Relaxed structures: Ge3C2S2

One point defect at a time was put into Ge3C2S2: S vacancy (3-fold site); Ge vacancy (3-fold site); C interstitial. The perfect cell has 28 atoms. Its lattice was held, and the atoms relaxed.

Ge3C2S2 (P3), relaxed in PBEsol (GPAW):
{"group": "P3", "cell": {"a": 9.577, "c": 3.313}, "sites": [["C", "1c", "2/3", "1/3", 0.8188], ["C", "3d", 0.3845, 0.3515, 0.3158], ["Ge", "3d", 0.1793, 0.7913, 0.32], ["Ge", "3d", 0.485, 0.3592, 0.8159], ["S", "1b", "1/3", "2/3", 0.42], ["S", "3d", 0.0279, 0.2919, 0.8216]]}

A neutral S vacancy (3-fold site) in Ge3C2S2 (P3), 28-atom cell, relaxed in PBEsol (GPAW) (doubtful: the cells may differ in a second way, such as a distortion that only some of them made, so their differences needn't come from the stated change):
{"group": "P3", "cell": {"a": 9.577, "c": 6.625}, "sites": [["C", "1a", 0, 0, 0.5448], ["C", "1a", 0, 0, 0.7819], ["C", "3d", 0.2802, 0.262, 0.1631], ["C", "3d", 0.3144, 0.2894, 0.6635], ["Ge", "3d", 0.2156, 0.1719, 0.4282], ["Ge", "3d", 0.2176, 0.1694, 0.8984], ["Ge", "3d", 0.5228, 0.4126, 0.1665], ["Ge", "3d", 0.5236, 0.4692, 0.6601], ["S", "1c", "2/3", "1/3", 0.6139], ["S", "3d", 0.0232, 0.398, 0.9285], ["S", "3d", 0.0357, 0.4073, 0.3945]]}

A neutral Ge vacancy (3-fold site) in Ge3C2S2 (P3), 28-atom cell, relaxed in PBEsol (GPAW) (doubtful: the cells may differ in a second way, such as a distortion that only some of them made, so their differences needn't come from the stated change):
27
Lattice="0 0 -6.6252 4.7886 -8.2941 0 -4.7886 -8.2941 0" pbc="T T T"
Ge -0.571 -2.759 -5.903
C -1.364 -13.235 -5.483
Ge 2.099 -6.376 -5.491
C 2.443 -11.268 -5.402
C -0.925 -8.915 -5.395
Ge -1.591 -7.091 -5.431
S 0.044 -5.463 -5.425
S 0.688 -2.139 -4.213
S 2.184 -7.983 -3.864
S -3.106 -6.481 -3.875
Ge -0.629 -12.695 -3.752
Ge -0.155 -9.399 -3.669
Ge -0.928 -2.903 -2.852
C 0.582 -11.134 -2.694
C 2.038 -11.197 -2.384
C -1.558 -13.431 -2.276
C -0.966 -8.575 -2.173
Ge -1.742 -6.869 -2.176
Ge 1.892 -6.469 -2.228
S -0.108 -5.295 -2.126
C 0.015 -11.16 -1.217
S 0.408 -2.144 -1.147
Ge -1.052 -12.677 -0.64
Ge -0.528 -9.4 -0.554
Ge 1.827 -11.482 -0.494
S 2.202 -7.889 -0.528
S -3.061 -6.531 -0.426

A neutral C interstitial in Ge3C2S2 (P3), 28-atom cell, relaxed in PBEsol (GPAW) (doubtful: the cells may differ in a second way, such as a distortion that only some of them made, so their differences needn't come from the stated change):
29
Lattice="0 0 -6.6252 4.7886 -8.2941 0 -4.7886 -8.2941 0" pbc="T T T"
C -1.472 -13.194 -5.566
C 2.619 -11.214 -5.559
C -1.06 -8.895 -5.563
Ge 2.073 -6.388 -5.566
Ge -1.711 -7.063 -5.534
Ge -0.193 -2.74 -5.406
S -0.041 -5.572 -5.245
S -4.099 -9.436 -4.047
S 2.154 -8.032 -3.96
S -3.166 -6.204 -3.965
Ge -1.712 -12.206 -3.855
C 1.142 -2.958 -3.897
Ge 1.845 -11.585 -3.828
Ge -0.454 -9.327 -3.801
C 0.004 -11.137 -3.054
C -1.705 -13.397 -2.328
C 2.95 -11.379 -2.309
C -1.212 -8.545 -2.27
Ge 2.02 -6.626 -2.253
Ge 0.051 -3.371 -2.325
Ge -1.942 -6.822 -2.225
S -0.023 -5.642 -1.842
C 0.047 -11.147 -1.478
Ge -1.247 -12.559 -0.725
Ge 1.951 -11.437 -0.726
Ge -0.591 -9.388 -0.714
S 1.045 -2.319 -0.608
S 2.279 -7.99 -0.525
S -3.209 -6.379 -0.468
